Relaxed structures: Cs2PtC2

Films of Cs2PtC2 with (11-20) faces were cut to different thicknesses. Each has the bulk's composition, and bare surfaces. Indices refer to the conventional cell of the ordered crystal (P-3m1). The in-plane lattice was held at the bulk's, and all atoms relaxed.

The (11-20) surface of Cs2PtC2 (P-3m1), 5.8 Å film, relaxed in PBEsol (SIESTA):
10
Lattice="9.6494 0 0 0 5.2459 0 0 0 15.8823" pbc="T T F"
Cs 7.227 1.089 6.121
Cs 2.423 4.157 6.121
C 0.001 0.653 7.925
Pt 0 2.623 7.925
C -0.001 4.593 7.925
C 4.826 0.653 7.957
Pt 4.825 2.623 7.957
C 4.824 4.593 7.957
Cs 2.402 1.089 9.761
Cs 7.247 4.157 9.761

The (11-20) surface of Cs2PtC2 (P-3m1), 8.6 Å film, relaxed in PBEsol (SIESTA):
15
Lattice="9.6494 0 0 0 5.2459 0 0 0 18.7646" pbc="T T F"
Cs 7.784 1.112 6.6
Cs 1.866 4.134 6.6
C 4.788 0.652 6.692
Pt 4.825 2.623 6.709
C 4.862 4.594 6.692
C 9.64 0.655 9.382
Cs 3.24 1.248 9.382
Pt 0 2.623 9.382
Cs 6.41 3.998 9.382
C 0.009 4.59 9.382
C 4.788 0.652 12.072
Pt 4.825 2.623 12.056
C 4.862 4.594 12.072
Cs 7.784 1.112 12.164
Cs 1.866 4.134 12.164

The (11-20) surface of Cs2PtC2 (P-3m1), 11.5 Å film, relaxed in PBEsol (SIESTA):
20
Lattice="9.6494 0 0 0 5.2459 0 0 0 21.647" pbc="T T F"
Cs 7.743 1.046 6.525
Cs 1.907 4.2 6.525
C 4.789 0.652 7.018
Pt 4.825 2.623 7.029
C 4.86 4.594 7.018
C 0.004 0.654 9.087
Pt 0 2.623 9.074
C 9.645 4.592 9.087
Cs 3.217 1.262 9.656
Cs 6.432 3.984 9.656
Cs 8.042 1.262 11.991
Cs 1.608 3.984 11.991
C 4.829 0.654 12.56
Pt 4.825 2.623 12.573
C 4.82 4.592 12.56
C 9.614 0.652 14.629
Pt 0 2.623 14.618
C 0.035 4.594 14.629
Cs 2.918 1.046 15.122
Cs 6.731 4.2 15.122
